Relaxed structures: Ti2IrCo2PtAl2

The amount of Fe in Ti2IrCo2PtAl2 was varied, by putting it in place of one Co atom (site 2 of 2) in cells of 32 and 16 atoms. In each cell the atoms and the lattice relaxed.

Ti2IrCo2PtAl2 (P-4m2), spin-polarized, relaxed in HSE06:
{"group": "P-4m2", "cell": {"a": 4.271, "c": 6.048}, "sites": [["Al", "2g", 0, 0.5, 0.7517], ["Co", "1a", 0, 0, 0], ["Co", "1c", 0.5, 0.5, 0.5], ["Ir", "1b", 0.5, 0.5, 0], ["Pt", "1d", 0, 0, 0.5], ["Ti", "2g", 0, 0.5, 0.2438]]}

Ti2IrCo2PtAl2 (P-4m2), spin-polarized, relaxed in HISS:
{"group": "P-4m2", "cell": {"a": 4.263, "c": 6.035}, "sites": [["Al", "2g", 0, 0.5, 0.7519], ["Co", "1a", 0, 0, 0], ["Co", "1c", 0.5, 0.5, 0.5], ["Ir", "1b", 0.5, 0.5, 0], ["Pt", "1d", 0, 0, 0.5], ["Ti", "2g", 0, 0.5, 0.2435]]}

Fe substituting for Co (site 2 of 2) in Ti2IrCo2PtAl2 (P-4m2), 12.5% Fe, spin-polarized, relaxed in r2SCAN:
{"group": "I-4m2", "cell": {"a": 8.525, "c": 12.046}, "sites": [["Al", "8i", 0, 0.2495, 0.3761], ["Al", "8i", 0, 0.2504, 0.8755], ["Co", "2c", 0, 0.5, 0.25], ["Co", "4e", 0, 0, 0.2498], ["Co", "8g", 0.25, 0.25, 0], ["Fe", "2d", 0, 0.5, 0.75], ["Ir", "2a", 0, 0, 0], ["Ir", "2b", 0, 0, 0.5], ["Ir", "4f", 0, 0.5, 0.5002], ["Pt", "8h", 0.25, 0.25, 0.75], ["Ti", "8i", 0, 0.2503, 0.1223], ["Ti", "8i", 0, 0.2511, 0.623]]}

Fe substituting for Co (site 2 of 2) in Ti2IrCo2PtAl2 (P-4m2), 12.5% Fe, spin-polarized, relaxed in PBEsol:
{"group": "I-4m2", "cell": {"a": 8.391, "c": 12.148}, "sites": [["Al", "8i", 0, 0.2498, 0.6243], ["Al", "8i", 0, 0.2499, 0.1246], ["Co", "2d", 0, 0.5, 0.75], ["Co", "4e", 0, 0, 0.2497], ["Co", "8g", 0.2498, 0.2498, 0], ["Fe", "2c", 0, 0.5, 0.25], ["Ir", "2a", 0, 0, 0], ["Ir", "2b", 0, 0, 0.5], ["Ir", "4f", 0, 0.5, 0.0006], ["Pt", "8h", 0.2497, 0.2503, 0.25], ["Ti", "8i", 0, 0.2503, 0.878], ["Ti", "8i", 0, 0.2507, 0.3773]]}

Fe substituting for Co (site 2 of 2) in Ti2IrCo2PtAl2 (P-4m2), 25% Fe, spin-polarized, relaxed in r2SCAN:
{"group": "I-42m", "cell": {"a": 6.029, "c": 12.027}, "sites": [["Al", "8i", 0.2496, 0.2496, 0.8743], ["Co", "2b", 0, 0, 0.5], ["Co", "4d", 0, 0.5, 0.25], ["Fe", "2a", 0, 0, 0], ["Ir", "4e", 0, 0, 0.2503], ["Pt", "4c", 0, 0.5, 0], ["Ti", "8i", 0.248, 0.248, 0.1268]]}

Fe substituting for Co (site 2 of 2) in Ti2IrCo2PtAl2 (P-4m2), 25% Fe, spin-polarized, relaxed in PBEsol:
{"group": "I-42m", "cell": {"a": 5.908, "c": 12.228}, "sites": [["Al", "8i", 0.2497, 0.2497, 0.3744], ["Co", "2b", 0, 0, 0.5], ["Co", "4d", 0, 0.5, 0.25], ["Fe", "2a", 0, 0, 0], ["Ir", "4e", 0, 0, 0.2498], ["Pt", "4c", 0, 0.5, 0], ["Ti", "8i", 0.2489, 0.2489, 0.1273]]}

Fe substituting for Co (site 2 of 2) in Ti2IrCo2PtAl2 (P-4m2), 25% Fe, spin-polarized, relaxed in HSE06:
{"group": "I-42m", "cell": {"a": 6.043, "c": 12.045}, "sites": [["Al", "8i", 0.2493, 0.2493, 0.8744], ["Co", "2b", 0, 0, 0.5], ["Co", "4d", 0, 0.5, 0.25], ["Fe", "2a", 0, 0, 0], ["Ir", "4e", 0, 0, 0.2502], ["Pt", "4c", 0, 0.5, 0], ["Ti", "8i", 0.2475, 0.2475, 0.1268]]}

Fe substituting for Co (site 2 of 2) in Ti2IrCo2PtAl2 (P-4m2), 25% Fe, spin-polarized, relaxed in HISS:
{"group": "I-42m", "cell": {"a": 6.044, "c": 11.934}, "sites": [["Al", "8i", 0.2492, 0.2492, 0.8744], ["Co", "2b", 0, 0, 0.5], ["Co", "4d", 0, 0.5, 0.25], ["Fe", "2a", 0, 0, 0], ["Ir", "4e", 0, 0, 0.25], ["Pt", "4c", 0, 0.5, 0], ["Ti", "8i", 0.248, 0.248, 0.1272]]}
